Relaxed structures: TaWSi4

One point defect at a time was put into TaWSi4: Si vacancy (next to 5 Si, 3 Ta and 2 W); Ta vacancy; Ta-on-W antisite. The perfect cell has 36 atoms. Its lattice was held, and the atoms relaxed.

TaWSi4 (Cmmm), relaxed in r2SCAN:
{"group": "Cmmm", "cell": {"a": 4.582, "b": 7.958, "c": 4.583}, "sites": [["Si", "4i", 0, 0.3337, 0], ["Si", "4j", 0, 0.1667, 0.5], ["Ta", "2c", 0, 0.5, 0.5], ["W", "2a", 0, 0, 0]]}

A neutral Si vacancy (next to 5 Si, 3 Ta and 2 W) in TaWSi4 (Cmmm), 36-atom cell, relaxed in r2SCAN:
{"group": "Imm2", "cell": {"a": 9.166, "b": 13.747, "c": 7.958}, "sites": [["Si", "2a", 0, 0, 0.5823], ["Si", "2a", 0, 0, 0.9176], ["Si", "2b", 0, 0.5, 0.412], ["Si", "4c", 0.2485, 0.5, 0.9194], ["Si", "4c", 0.2487, 0.5, 0.5835], ["Si", "4d", 0, 0.1663, 0.4166], ["Si", "4d", 0, 0.1666, 0.0836], ["Si", "4d", 0, 0.3337, 0.9156], ["Si", "4d", 0, 0.3343, 0.5823], ["Si", "8e", 0.2466, 0.3374, 0.0838], ["Si", "8e", 0.25, 0.3333, 0.4171], ["Ta", "2a", 0, 0, 0.2507], ["Ta", "2b", 0, 0.5, 0.7483], ["Ta", "4d", 0, 0.1677, 0.7498], ["Ta", "4d", 0, 0.3342, 0.248], ["W", "4c", 0.241, 0, 0.7539], ["W", "8e", 0.249, 0.1675, 0.2492]]}

A neutral Si vacancy (next to 5 Si, 3 Ta and 2 W) in TaWSi4 (Cmmm), 36-atom cell, relaxed in PBEsol:
{"group": "Imm2", "cell": {"a": 9.137, "b": 13.702, "c": 7.966}, "sites": [["Si", "2a", 0, 0, 0.582], ["Si", "2a", 0, 0, 0.9178], ["Si", "2b", 0, 0.5, 0.4109], ["Si", "4c", 0.2445, 0.5, 0.9208], ["Si", "4c", 0.2493, 0.5, 0.5833], ["Si", "4d", 0, 0.1663, 0.4167], ["Si", "4d", 0, 0.1667, 0.0833], ["Si", "4d", 0, 0.3341, 0.582], ["Si", "4d", 0, 0.3359, 0.9167], ["Si", "8e", 0.2472, 0.3368, 0.0837], ["Si", "8e", 0.2499, 0.3332, 0.4173], ["Ta", "2a", 0, 0, 0.2511], ["Ta", "2b", 0, 0.5, 0.7456], ["Ta", "4d", 0, 0.1678, 0.7501], ["Ta", "4d", 0, 0.3341, 0.248], ["W", "4c", 0.2414, 0, 0.7537], ["W", "8e", 0.2489, 0.1675, 0.2491]]}

A neutral Ta vacancy in TaWSi4 (Cmmm), 36-atom cell, relaxed in r2SCAN:
{"group": "Immm", "cell": {"a": 7.958, "b": 9.166, "c": 13.747}, "sites": [["Si", "4e", 0.1661, 0.5, 0.5], ["Si", "4f", 0.1645, 0, 0.5], ["Si", "8m", 0.162, 0.5, 0.158], ["Si", "8m", 0.1684, 0, 0.1678], ["Si", "8n", 0.1625, 0.2583, 0], ["Si", "16o", 0.1667, 0.2515, 0.3324], ["Ta", "2a", 0, 0, 0], ["Ta", "4i", 0, 0, 0.3349], ["Ta", "4j", 0, 0.5, 0.3317], ["W", "4h", 0, 0.2486, 0.5], ["W", "8l", 0, 0.2493, 0.166]]}

A neutral Ta vacancy in TaWSi4 (Cmmm), 36-atom cell, relaxed in PBEsol:
{"group": "Immm", "cell": {"a": 7.966, "b": 9.137, "c": 13.702}, "sites": [["Si", "4e", 0.1665, 0.5, 0.5], ["Si", "4f", 0.1644, 0, 0.5], ["Si", "8m", 0.1619, 0.5, 0.1578], ["Si", "8m", 0.1686, 0, 0.1679], ["Si", "8n", 0.1624, 0.2588, 0], ["Si", "16o", 0.1669, 0.2515, 0.3324], ["Ta", "2a", 0, 0, 0], ["Ta", "4i", 0, 0, 0.3347], ["Ta", "4j", 0, 0.5, 0.3316], ["W", "4h", 0, 0.2487, 0.5], ["W", "8l", 0, 0.2492, 0.1661]]}

A neutral Ta-on-W antisite in TaWSi4 (Cmmm), 36-atom cell, relaxed in r2SCAN:
{"group": "Immm", "cell": {"a": 7.958, "b": 9.166, "c": 13.747}, "sites": [["Si", "4e", 0.165, 0.5, 0.5], ["Si", "4f", 0.1666, 0, 0.5], ["Si", "8m", 0.1668, 0.5, 0.1662], ["Si", "8m", 0.1674, 0, 0.1681], ["Si", "8n", 0.1681, 0.2523, 0], ["Si", "16o", 0.1666, 0.2497, 0.3333], ["Ta", "2a", 0, 0, 0], ["Ta", "4h", 0, 0.2496, 0.5], ["Ta", "8l", 0, 0.2496, 0.1663], ["W", "2d", 0, 0.5, 0], ["W", "4i", 0, 0, 0.3338], ["W", "4j", 0, 0.5, 0.3321]]}

A neutral Ta-on-W antisite in TaWSi4 (Cmmm), 36-atom cell, relaxed in PBEsol:
{"group": "Immm", "cell": {"a": 7.966, "b": 9.137, "c": 13.702}, "sites": [["Si", "4e", 0.1654, 0.5, 0.5], ["Si", "4f", 0.1668, 0, 0.5], ["Si", "8m", 0.167, 0.5, 0.1662], ["Si", "8m", 0.1675, 0, 0.168], ["Si", "8n", 0.1682, 0.2521, 0], ["Si", "16o", 0.1668, 0.2498, 0.3333], ["Ta", "2a", 0, 0, 0], ["Ta", "4h", 0, 0.2497, 0.5], ["Ta", "8l", 0, 0.2497, 0.1664], ["W", "2d", 0, 0.5, 0], ["W", "4i", 0, 0, 0.3338], ["W", "4j", 0, 0.5, 0.3322]]}
